Ca2MgH4Bi2O10 (P-1)

This crystal was modelled from Ca2MgH4P2O10 (P-1) by replacing P by Bi.

How was it computed?
The geometry is from PBEsol (VASP, 520 eV cutoff) under symmetry constraints. Single-point runs followed with the hybrid HSE06@PBE (GPAW).

Computing times, on virtual CPUs of a shared server
Method | k-points | One run
PBEsol (VASP) | 4×4×3 | not given
r2SCAN (VASP) | 4×4×3 | not given
HSE06@PBE (GPAW) | 2×2×2 | 3.5 min on 8 CPUs
One run is the wall time to compute the 19-atom cell from scratch, at fixed geometry with those k-points, plus any analysis of its bands, orbitals and charges, which differs between methods.

An atom moved by 1.0 Å as the cell relaxed, so its bonds may not be those that it was built with. The cell's proportions changed by 48% as it relaxed. Spin-orbit coupling is left out of the properties listed below, though the crystal holds Bi.

Where are the atoms?
The crystal is triclinic (P-1). Its primitive cell in POSCAR format:
Ca2MgH4Bi2O10
1.0
-5.8806 1.0575 0.3002
3.0232 -6.3141 -0.5566
0.0809 3.1014 7.0566
H O Mg Bi Ca
4 10 1 2 2
Direct
0.8792 0.8135 0.5821
0.1208 0.1865 0.4179
0.0077 0.1236 0.7071
0.9923 0.8764 0.2929
0.9533 0.9648 0.7228
0.4212 0.14 0.9782
0.5788 0.86 0.0218
0.0795 0.366 0.1231
0.9205 0.634 0.8769
0.6271 0.173 0.4198
0.3729 0.827 0.5802
0.7849 0.6459 0.352
0.2151 0.3541 0.648
0.0467 0.0352 0.2772
0 0 0
0.2818 0.708 0.7884
0.7182 0.292 0.2116
0.5069 0.7516 0.2903
0.4931 0.2484 0.7097

What does the calculation predict?
Band gap (eV): PBEsol gives 1.39, HSE06@PBE gives 3.02
Formation energy (eV/atom): PBEsol gives −1.632
Volume per atom (Å³): PBEsol gives 12.22

In PBEsol the gap is indirect; the valence edge is mainly O p; the conduction edge is mainly O p and Bi s. The machine-learned potential MACE-MPA-0 disagrees on the volume per atom, giving 13.10 Å³.

What is known of its stability?
At 0 K, the machine-learned potential MACE-MPA-0 finds no imaginary vibration in a supercell of 38 atoms.